Relaxed structures: Be2GeSiP4

In Be2GeSiP4, a fraction x of the P atoms was replaced by As. Every composition used one cell of 8 atoms with 4 of these sites, and the atoms and the lattice relaxed.

Be2GeSiP4 (I-4), relaxed in PBEsol (GPAW):
{"group": "I-4", "cell": {"a": 5.139, "c": 10.283}, "sites": [["Be", "2a", 0, 0, 0], ["Be", "2d", 0, 0.5, 0.75], ["Ge", "2b", 0, 0, 0.5], ["P", "8g", 0.2276, 0.2433, 0.8724], ["Si", "2c", 0, 0.5, 0.25]]}

Be2GeSiP4 (I-4), relaxed in SCAN (GPAW):
{"group": "I-4", "cell": {"a": 5.149, "c": 10.292}, "sites": [["Be", "2a", 0, 0, 0], ["Be", "2d", 0, 0.5, 0.75], ["Ge", "2b", 0, 0, 0.5], ["P", "8g", 0.2303, 0.2434, 0.8725], ["Si", "2c", 0, 0.5, 0.25]]}

Be2GeSiP4 (I-4), relaxed in OFR2 (VASP):
{"group": "I-4", "cell": {"a": 5.14, "c": 10.275}, "sites": [["Be", "2a", 0, 0, 0], ["Be", "2d", 0, 0.5, 0.75], ["Ge", "2b", 0, 0, 0.5], ["P", "8g", 0.2296, 0.2437, 0.8726], ["Si", "2c", 0, 0.5, 0.25]]}

Be2GeSiP4 (I-4), relaxed in SCAN0 (VASP):
{"group": "I-4", "cell": {"a": 5.119, "c": 10.234}, "sites": [["Be", "2a", 0, 0, 0], ["Be", "2d", 0, 0.5, 0.75], ["Ge", "2b", 0, 0, 0.5], ["P", "8g", 0.2316, 0.2439, 0.8727], ["Si", "2c", 0, 0.5, 0.25]]}

Be2GeSiAsP3 (P1), relaxed in PBEsol (GPAW):
8
Lattice="-2.6029 2.5916 5.1976 2.5927 -2.5971 5.1953 2.6045 2.5987 -5.2004" pbc="T T T"
P 1.192 1.259 -1.328
Be 5.154 0.037 -0.043
Ge 2.627 2.562 -0.018
P 3.932 1.171 1.321
Be 2.643 0.034 2.63
Si -0.031 2.556 2.616
P 1.402 1.323 3.869
As -1.339 1.434 6.522

Be2GeSiAsP3 (P1), relaxed in HSE06 (VASP):
8
Lattice="-2.6008 2.5898 5.1918 2.5898 -2.5954 5.189 2.6019 2.5964 -5.1945" pbc="T T T"
P 1.203 1.261 -1.324
Be 5.151 0.035 -0.039
Ge 2.625 2.56 -0.021
P 3.926 1.184 1.317
Be 2.636 0.032 2.623
Si -0.032 2.555 2.614
P 1.389 1.322 3.867
As -1.338 1.418 6.513

Be2GeSiAs2P2 (P1), relaxed in r2SCAN (VASP):
8
Lattice="-2.6325 2.6228 5.2524 2.6283 -2.6374 5.2575 2.6324 2.6372 -5.2596" pbc="T T T"
P 1.212 1.278 -1.342
Ge 2.624 2.566 -0.005
P 3.973 1.211 1.335
Be 2.71 -0.015 2.626
Si -0.07 2.618 2.624
As 1.428 1.338 3.914
Be 2.621 -2.558 5.258
As -1.355 1.422 6.593

Be2GeSiAs2P2 (P1), relaxed in PBEsol (GPAW):
8
Lattice="-2.6271 2.617 5.2478 2.6229 -2.6323 5.2533 2.6268 2.6321 -5.2554" pbc="T T T"
P 1.192 1.274 -1.342
Ge 2.618 2.56 -0.005
P 3.965 1.192 1.335
Be 2.707 -0.015 2.624
Si -0.07 2.612 2.621
As 1.442 1.334 3.91
Be 2.615 -2.551 5.253
As -1.353 1.436 6.589

Be2GeSiAs2P2 (P1), relaxed in SCAN (GPAW):
8
Lattice="-2.6298 2.6211 5.2492 2.6269 -2.6348 5.2546 2.6295 2.6345 -5.256" pbc="T T T"
P 1.208 1.276 -1.341
Ge 2.621 2.567 -0.004
P 3.969 1.207 1.335
Be 2.709 -0.017 2.625
Si -0.068 2.615 2.623
As 1.432 1.336 3.911
Be 2.618 -2.555 5.255
As -1.354 1.427 6.589

Be2GeSiAs2P2 (P1), relaxed in OFR2 (VASP):
8
Lattice="-2.6262 2.6168 5.2413 2.6227 -2.6315 5.2469 2.6261 2.6313 -5.2486" pbc="T T T"
P 1.201 1.277 -1.338
Ge 2.619 2.559 -0.005
P 3.964 1.201 1.332
Be 2.704 -0.014 2.621
Si -0.069 2.613 2.618
As 1.431 1.334 3.907
Be 2.616 -2.553 5.247
As -1.35 1.425 6.578

Be2GeSiAs2P2 (P1), relaxed in SCAN0 (VASP):
8
Lattice="-2.6138 2.6042 5.2175 2.6087 -2.6185 5.2221 2.6136 2.6184 -5.2246" pbc="T T T"
P 1.207 1.271 -1.33
Ge 2.605 2.553 -0.005
P 3.941 1.206 1.323
Be 2.686 -0.015 2.608
Si -0.067 2.599 2.606
As 1.415 1.327 3.889
Be 2.602 -2.545 5.222
As -1.344 1.409 6.548

Be2GeSiAs2P2 (P1), relaxed in HSE06 (VASP):
8
Lattice="-2.625 2.615 5.2398 2.6202 -2.6297 5.2448 2.6248 2.6296 -5.2472" pbc="T T T"
P 1.204 1.276 -1.338
Ge 2.617 2.557 -0.005
P 3.961 1.203 1.331
Be 2.7 -0.013 2.62
Si -0.07 2.611 2.617
As 1.427 1.334 3.906
Be 2.614 -2.553 5.245
As -1.35 1.422 6.576

Be2GeSiAs3P (P1), relaxed in PBEsol (GPAW):
8
Lattice="-2.6561 2.6538 5.3155 2.6505 -2.6446 5.3081 2.6579 2.6463 -5.3109" pbc="T T T"
As 1.205 1.293 -1.353
As 4.019 1.181 1.353
Be 2.616 0.052 2.69
Si 0.04 2.621 2.678
P 1.437 1.362 3.958
Ge 0.034 0.034 5.297
Be 2.615 2.61 5.273
As -1.359 1.474 6.666

Be2GeSiAs3P (P1), relaxed in HSE06 (VASP):
8
Lattice="-2.6535 2.6522 5.3063 2.6484 -2.6432 5.2992 2.6548 2.6445 -5.3018" pbc="T T T"
As 1.215 1.292 -1.349
As 4.013 1.194 1.35
Be 2.615 0.048 2.682
Si 0.038 2.619 2.674
P 1.425 1.36 3.953
Ge 0.034 0.035 5.286
Be 2.614 2.611 5.268
As -1.358 1.459 6.653

Be2GeSiAs4 (I-4), relaxed in r2SCAN (VASP):
{"group": "I-4", "cell": {"a": 5.371, "c": 10.752}, "sites": [["As", "8g", 0.2275, 0.244, 0.8727], ["Be", "2a", 0, 0, 0], ["Be", "2d", 0, 0.5, 0.75], ["Ge", "2b", 0, 0, 0.5], ["Si", "2c", 0, 0.5, 0.25]]}

Be2GeSiAs4 (I-4), relaxed in SCAN (GPAW):
{"group": "I-4", "cell": {"a": 5.363, "c": 10.74}, "sites": [["As", "8g", 0.2268, 0.244, 0.8727], ["Be", "2a", 0, 0, 0], ["Be", "2d", 0, 0.5, 0.75], ["Ge", "2b", 0, 0, 0.5], ["Si", "2c", 0, 0.5, 0.25]]}

Be2GeSiAs4 (I-4), relaxed in OFR2 (VASP):
{"group": "I-4", "cell": {"a": 5.358, "c": 10.732}, "sites": [["As", "8g", 0.2264, 0.2442, 0.8728], ["Be", "2a", 0, 0, 0], ["Be", "2d", 0, 0.5, 0.75], ["Ge", "2b", 0, 0, 0.5], ["Si", "2c", 0, 0.5, 0.25]]}

Be2GeSiAs4 (I-4), relaxed in SCAN0 (VASP):
{"group": "I-4", "cell": {"a": 5.329, "c": 10.665}, "sites": [["As", "8g", 0.2282, 0.2443, 0.8729], ["Be", "2a", 0, 0, 0], ["Be", "2d", 0, 0.5, 0.75], ["Ge", "2b", 0, 0, 0.5], ["Si", "2c", 0, 0.5, 0.25]]}
